Relaxed structures: WMo3N4

Biaxial strain was applied to WMo3N4 in the (0001) plane. Positive strain is tensile. The atoms and the rest of the lattice relaxed, so that the only stress is the imposed one.

WMo3N4 (P63mc), unstable to distortion according to a learned potential, relaxed in r2SCAN:
{"group": "P6_3mc", "cell": {"a": 5.727, "c": 5.666}, "sites": [["Mo", "6c", 0.0263, 0.5131, 0.9922], ["N", "2b", "1/3", "2/3", 0.7175], ["N", "6c", 0.1639, 0.3279, 0.2488], ["W", "2a", 0, 0, 0.4865]]}

WMo3N4 (P63mc), unstable to distortion according to a learned potential, relaxed in PBEsol:
{"group": "P6_3mc", "cell": {"a": 5.674, "c": 5.654}, "sites": [["Mo", "6c", 0.0179, 0.509, 0.9922], ["N", "2b", "1/3", "2/3", 0.7236], ["N", "6c", 0.1646, 0.3292, 0.2467], ["W", "2a", 0, 0, 0.4868]]}

WMo3N4 (P63mc), -2% biaxial strain in the (0001) plane, relaxed in r2SCAN:
{"group": "P6_3mc", "cell": {"a": 5.613, "c": 5.737}, "sites": [["Mo", "6c", 0.0207, 0.5103, 0.9923], ["N", "2b", "1/3", "2/3", 0.7202], ["N", "6c", 0.1647, 0.3293, 0.2479], ["W", "2a", 0, 0, 0.486]]}

WMo3N4 (P63mc), -2% biaxial strain in the (0001) plane, relaxed in PBEsol:
{"group": "P6_3mc", "cell": {"a": 5.56, "c": 5.722}, "sites": [["Mo", "6c", 0.011, 0.5055, 0.992], ["N", "2b", "1/3", "2/3", 0.7289], ["N", "6c", 0.165, 0.3301, 0.2448], ["W", "2a", 0, 0, 0.4877]]}

WMo3N4 (P63mc), -1% biaxial strain in the (0001) plane, relaxed in r2SCAN:
{"group": "P6_3mc", "cell": {"a": 5.67, "c": 5.701}, "sites": [["Mo", "6c", 0.0236, 0.5118, 0.9923], ["N", "2b", "1/3", "2/3", 0.7187], ["N", "6c", 0.1643, 0.3287, 0.2484], ["W", "2a", 0, 0, 0.4862]]}

WMo3N4 (P63mc), -1% biaxial strain in the (0001) plane, relaxed in PBEsol:
{"group": "P6_3mc", "cell": {"a": 5.617, "c": 5.688}, "sites": [["Mo", "6c", 0.0146, 0.5073, 0.9921], ["N", "2b", "1/3", "2/3", 0.7257], ["N", "6c", 0.1649, 0.3297, 0.2459], ["W", "2a", 0, 0, 0.4871]]}

WMo3N4 (P63mc), +1% biaxial strain in the (0001) plane, relaxed in r2SCAN:
{"group": "P6_3mc", "cell": {"a": 5.785, "c": 5.63}, "sites": [["Mo", "6c", 0.029, 0.5145, 0.9921], ["N", "2b", "1/3", "2/3", 0.7164], ["N", "6c", 0.1635, 0.327, 0.2491], ["W", "2a", 0, 0, 0.487]]}

WMo3N4 (P63mc), +1% biaxial strain in the (0001) plane, relaxed in PBEsol:
{"group": "P6_3mc", "cell": {"a": 5.73, "c": 5.619}, "sites": [["Mo", "6c", 0.021, 0.5105, 0.9922], ["N", "2b", "1/3", "2/3", 0.7219], ["N", "6c", 0.1643, 0.3286, 0.2472], ["W", "2a", 0, 0, 0.4868]]}

WMo3N4 (P63mc), +2% biaxial strain in the (0001) plane, relaxed in r2SCAN:
{"group": "P6_3mc", "cell": {"a": 5.842, "c": 5.592}, "sites": [["Mo", "6c", 0.0314, 0.5157, 0.992], ["N", "2b", "1/3", "2/3", 0.7157], ["N", "6c", 0.163, 0.326, 0.2493], ["W", "2a", 0, 0, 0.4873]]}

WMo3N4 (P63mc), +2% biaxial strain in the (0001) plane, relaxed in PBEsol:
{"group": "P6_3mc", "cell": {"a": 5.787, "c": 5.581}, "sites": [["Mo", "6c", 0.024, 0.512, 0.9921], ["N", "2b", "1/3", "2/3", 0.7204], ["N", "6c", 0.1639, 0.3278, 0.2478], ["W", "2a", 0, 0, 0.487]]}

WMo3N4 (P63mc), +2% biaxial strain in the (0001) plane, other dimensions held, relaxed in r2SCAN:
{"group": "P6_3mc", "cell": {"a": 5.842, "c": 5.666}, "sites": [["Mo", "6c", 0.0311, 0.5155, 0.9926], ["N", "2b", "1/3", "2/3", 0.7172], ["N", "6c", 0.1631, 0.3261, 0.2489], ["W", "2a", 0, 0, 0.4855]]}

WMo3N4 (P63mc), +2% biaxial strain in the (0001) plane, other dimensions held, relaxed in PBEsol:
{"group": "P6_3mc", "cell": {"a": 5.787, "c": 5.654}, "sites": [["Mo", "6c", 0.0233, 0.5117, 0.9926], ["N", "2b", "1/3", "2/3", 0.7217], ["N", "6c", 0.1639, 0.3279, 0.2473], ["W", "2a", 0, 0, 0.4854]]}
